Relaxed structures: InGaO3

Biaxial strain was applied to InGaO3 in the (10-10) plane. Positive strain is tensile. The atoms and the rest of the lattice relaxed, so that the only stress is the imposed one.

InGaO3 (R3c), -1% biaxial strain in the (10-10) plane, relaxed in PBEsol (VASP):
{"group": "Cc", "cell": {"a": 9.201, "b": 5.215, "c": 5.484, "beta": 123.79}, "sites": [["Ga", "4a", 0.3946, 0.2507, 0.9365], ["In", "4a", 0.1154, 0.2487, 0.0941], ["O", "4a", 0.1545, 0.3692, 0.7406], ["O", "4a", 0.3579, 0.0736, 0.2397], ["O", "4a", 0.4776, 0.4531, 0.7391]]}

InGaO3 (R3c), +1% biaxial strain in the (10-10) plane, relaxed in PBEsol (VASP):
{"group": "Cc", "cell": {"a": 9.05, "b": 5.32, "c": 5.553, "beta": 123.14}, "sites": [["Ga", "4a", 0.1035, 0.2492, 0.0634], ["In", "4a", 0.388, 0.2511, 0.9119], ["O", "4a", 0.021, 0.4533, 0.2575], ["O", "4a", 0.1421, 0.0738, 0.7582], ["O", "4a", 0.3454, 0.3713, 0.2591]]}

InGaO3 (R3c), +2% biaxial strain in the (10-10) plane, relaxed in PBEsol (VASP):
{"group": "Cc", "cell": {"a": 8.98, "b": 5.373, "c": 5.592, "beta": 122.88}, "sites": [["Ga", "4a", 0.1026, 0.2484, 0.0638], ["In", "4a", 0.3897, 0.2519, 0.9147], ["O", "4a", 0.0201, 0.453, 0.2555], ["O", "4a", 0.1423, 0.0739, 0.7572], ["O", "4a", 0.3453, 0.3722, 0.2588]]}

InGaO3 (R3c), +2% biaxial strain in the (10-10) plane, other dimensions held, relaxed in PBEsol (VASP):
{"group": "Cc", "cell": {"a": 9.123, "b": 5.373, "c": 5.594, "beta": 122.93}, "sites": [["Ga", "4a", 0.1043, 0.2488, 0.0655], ["In", "4a", 0.3892, 0.2511, 0.9151], ["O", "4a", 0.0195, 0.4521, 0.2551], ["O", "4a", 0.1422, 0.0751, 0.7568], ["O", "4a", 0.3448, 0.3725, 0.2575]]}
